Computed properties of Fe5Pt2PdNi2 (P4/mmm)

The starting structure is that of FePt (P4/mmm), with 1/5 of the Pt replaced by Pd and 2/5 of the Pt replaced by Ni in one ordered arrangement.

Structure relaxed by PBEsol in the program VASP. Also run on that structure: r2SCAN (VASP) and SCAN+rVV10 (VASP). Relaxed separately: the machine-learned potential MACE-MPA-0.

Computing times, on virtual CPUs of a shared Intel Xeon server
Method | k-points | One run
PBEsol (VASP) | 12×12×2 | not given
r2SCAN (VASP) | 12×12×2 | not given
SCAN+rVV10 (VASP) | 12×12×2 | not given
MACE-MPA-0 | n/a | under 1 s on 1 CPU
PBEsol+DMFT (w2dynamics) | 14×14×2 | 15 min on 16 CPUs
One run is the wall time to compute the 10-atom cell from scratch, at fixed geometry with those k-points, plus any analysis of its bands, orbitals and charges, which differs between methods. DMFT's k-points and times are for primitive cells, which can have fewer atoms, and one run covers its bands and all the iterations of its loop.

SCAN+rVV10 is the meta-GGA SCAN with nonlocal correlation for dispersion forces. The density of states is a broadened average over interpolated bands, and can be 20% or more from the value at the Fermi level itself. The spins were started parallel, and another order may lie lower.

data_Fe5Pt2PdNi2
_symmetry_space_group_name_H-M 'P4/mmm'
_symmetry_Int_Tables_number 123
_cell_length_a 2.622
_cell_length_b 2.622
_cell_length_c 18.001
_cell_angle_alpha 90
_cell_angle_beta 90
_cell_angle_gamma 90
loop_
_atom_site_label
_atom_site_fract_x
_atom_site_fract_y
_atom_site_fract_z
Fe1 0 0 0.395
Fe2 0 0 0.2112
Fe3 0 0 0
Ni1 0.5 0.5 0.3036
Pd1 0.5 0.5 0.5
Pt1 0.5 0.5 0.1056

At 0 K, MACE-MPA-0 finds no imaginary vibration at the zone centre.

Formation energy (eV/atom): PBEsol gives −0.077, MACE-MPA-0 gives −0.101
Spin moment per atom (μB): PBEsol gives 1.61, r2SCAN gives 1.74, SCAN+rVV10 gives 1.74
Volume per atom (Å³): PBEsol gives 12.37, MACE-MPA-0 gives 13.15
Bulk modulus (GPa): MACE-MPA-0 gives 194
Density of states at E_F (states/eV per atom): PBEsol gives 0.72, r2SCAN gives 0.61, SCAN+rVV10 gives 0.61

It has no band gap in PBEsol. The force field EAM has no result, as it relaxes the parent to another structure. Dynamical mean-field theory (PBEsol+DMFT in w2dynamics; U = 6.6 eV and J = 0.82 eV on Fe d; U = 8.5 eV and J = 0.93 eV on Ni d; U = 5.1 eV and J = 0.7 eV on Pd d) describes the paramagnet at 600 K. Such results depend on U and J. The paramagnet is a bad metal, in which d electrons of Fe scatter too strongly to form quasiparticles, so it has no mass enhancement. It has unscreened d moments of up to 2.5 μB.